Ta3Fe5 (R32)

This crystal was derived from W (Pm-3n) by replacing 37.5% of the W by Ta in an ordered pattern, then replacing W by Fe.

VASP relaxed the cell in r2SCAN, with PBE PAW potentials (Fe, Ta_pv), a 450 eV cutoff, Gaussian smearing of 0.1 eV. A copy was also relaxed with PBEsol (VASP) and the machine-learned potential MACE-MPA-0.

Computing times, on virtual CPUs of a shared Intel Xeon server
Method | k-points | One run
r2SCAN (VASP) | 8×8×8 | 6.6 min on 4 CPUs
PBEsol (VASP) | 8×8×8 | 3 min on 2 CPUs
LAK (VASP) | 8×8×8 | 4 min on 6 CPUs
MACE-MPA-0 | n/a | under 1 s on 1 CPU
One run is the wall time to compute the 8-atom cell from scratch, at fixed geometry with those k-points, plus any analysis of its bands, orbitals and charges, which differs between methods.

r2SCAN tends to overstate a metal's moments. Optical values are for the mean permittivity over polarisations, from direct transitions, broadened by 0.1 eV or more, and lack excitons, local fields and phonons. They have a k-mesh of their own (12×12×12), which can leave them a few per cent off. Free electrons have Gaussian fillings of 0.2 eV here, and an assumed damping of 0.1 eV. In tests on known metals, the reflectance of orange or red light was typically 5 points off, but up to 30 in coloured ones such as copper and gold. Bulk Ta3Fe5 was computed with parallel spins. At its relaxed geometry under PBEsol, the lower of two antiparallel starts ends about 20 meV per magnetic atom higher, and no other order was tried. That test may not hold for r2SCAN, which finds much larger moments.

The crystal is trigonal (R32). Its primitive cell in fractional coordinates:
a, b, c = 4.811, 4.811, 4.811 Å; α, β, γ = 88.62°, 91.38°, 91.38°
Fe 0.9928 0.0072 0.0072
Fe 0.5072 0.4928 0.4928
Fe 0.75 0.9939 0.5061
Fe 0.4939 0.25 0.9939
Fe 0.0061 0.5061 0.25
Ta 0.25 0.0071 0.4929
Ta 0.5071 0.75 0.0071
Ta 0.9929 0.4929 0.75

At 0 K, MACE-MPA-0 finds no imaginary vibration in a supercell of 64 atoms. In r2SCAN it is unstable against its elements.

Formation energy (eV/atom): r2SCAN gives 0.077, PBEsol gives −0.095, MACE-MPA-0 gives −0.031
Spin moment per atom (μB): r2SCAN gives 1.09, PBEsol gives 0.72
Volume per atom (Å³): r2SCAN gives 13.91, PBEsol gives 13.14, MACE-MPA-0 gives 13.60
Reflectance at 589 nm (%): r2SCAN gives 58.3, PBEsol gives 63.0

It has no band gap in r2SCAN, and the states at the Fermi level are mainly Fe d and Ta d.